Crystal record: Cs2MoF5 (P4/mmm)

The starting structure is a calculated one from the Alexandria database (agm005941935).

Structure relaxed by r2SCAN in the program VASP. Also run on that structure: G0W0@r2SCAN (VASP). Relaxed separately: PBEsol (VASP).

Computing times, on virtual CPUs of a shared Intel Xeon server
Method | k-points | One run
r2SCAN (VASP) | 5×5×5 | not given
r2SCAN (GPAW) | 5×5×5 | 30 min on 8 CPUs
PBEsol (VASP) | 5×5×5 | not given
MS1 (VASP) | 5×5×5 | not given
CAM-B3LYP (VASP) | 2×2×2 | not given
HSE06 (VASP) | 2×2×2 | not given
G0W0@r2SCAN (VASP) | 2×2×2 | not given
evGW0@r2SCAN (VASP) | 2×2×2 | not given
G0W0+BSE (VASP) | 3×3×3 | not given
PBEsol+DMFT (w2dynamics) | 8×6×6 | not given
One run is the wall time to compute the 16-atom cell from scratch, at fixed geometry with those k-points, plus any analysis of its bands, orbitals and charges, which differs between methods. Semilocal runs correct the energies, forces and stresses of CAM-B3LYP (VASP) and HSE06 (VASP) for a coarse k-mesh, and a single run's time leaves them out. The time of a method with +BSE in its name includes its semilocal bands and screening, but not the run whose gap it borrows. DMFT's k-points and times are for primitive cells, which can have fewer atoms, and one run covers its bands and all the iterations of its loop.

The G0W0@r2SCAN gap is rough, as its basis and k-mesh aren't fully converged. Bulk Cs2MoF5 was computed with one antiparallel order, which can lower its symmetry. At its relaxed geometry under PBEsol, the parallel order ends about 85 meV per magnetic atom higher, and no other order was tried.

data_Cs2MoF5
_symmetry_space_group_name_H-M 'P4/mmm'
_symmetry_Int_Tables_number 123
_cell_length_a 6.638
_cell_length_b 6.638
_cell_length_c 4.151
_cell_angle_alpha 90
_cell_angle_beta 90
_cell_angle_gamma 90
loop_
_atom_site_label
_atom_site_fract_x
_atom_site_fract_y
_atom_site_fract_z
F1 0 0 0.5
F2 0.2179 0.2179 0
Mo1 0 0 0
Cs1 0 0.5 0.5

Property | r2SCAN | G0W0@r2SCAN | PBEsol
Band gap (eV) | 2.48 | 4.99 | 1.67
Formation energy (eV/atom) | −2.886 | n/a | −2.568
Volume per atom (Å³) | 22.86 | n/a | 22.20
Harmonic-mean electron mass (m_e) | 0.829 | n/a | n/a

In r2SCAN the gap is nearly direct; the valence edge is mainly Mo d; the conduction edge is mainly Mo d. The self-consistent evGW0@r2SCAN in the program VASP gives a band gap of 5.26 eV. CAM-B3LYP typically makes a semiconductor's gap 2.5 eV too wide. The hybrid CAM-B3LYP in the program VASP disagrees on the band gap, giving 7.03 eV. The machine-learned potential PET-OMat-S disagrees on the volume per atom, giving 24.64 Å³. Dynamical mean-field theory (PBEsol+DMFT in w2dynamics; U = 3.7 eV and J = 0.53 eV on Mo d; a static U of 12 eV on F p) describes the paramagnet at 600 K. Such results depend on U and J. The paramagnet is an insulator, but the Monte Carlo doesn't settle the size of its gap. It has unscreened d moments of up to 2.9 μB. Excitons were added by the Bethe-Salpeter equation (G0W0+BSE, in VASP), on r2SCAN bands moved rigidly to the gap of G0W0@r2SCAN. In tests, such excitons' binding energies lay 10 to 90% above those of published calculations. The ions are held still. In a polar crystal their screening weakens the real binding, at times severalfold if it is well under 1 eV. In a magnet the binding energy is rough, and excitons that flip a spin are left out. Too narrow a borrowed gap puts the excitons too low by as much, and an index too high. In G0W0+BSE, the lowest direct exciton's binding energy is 4.17 eV and the lowest bright exciton's energy is 3.77 eV. The binding energy counts from the smallest direct gap, and that exciton is dark or weak.

At 0 K, the machine-learned potential PET-OMat-S finds no imaginary vibration at the zone centre.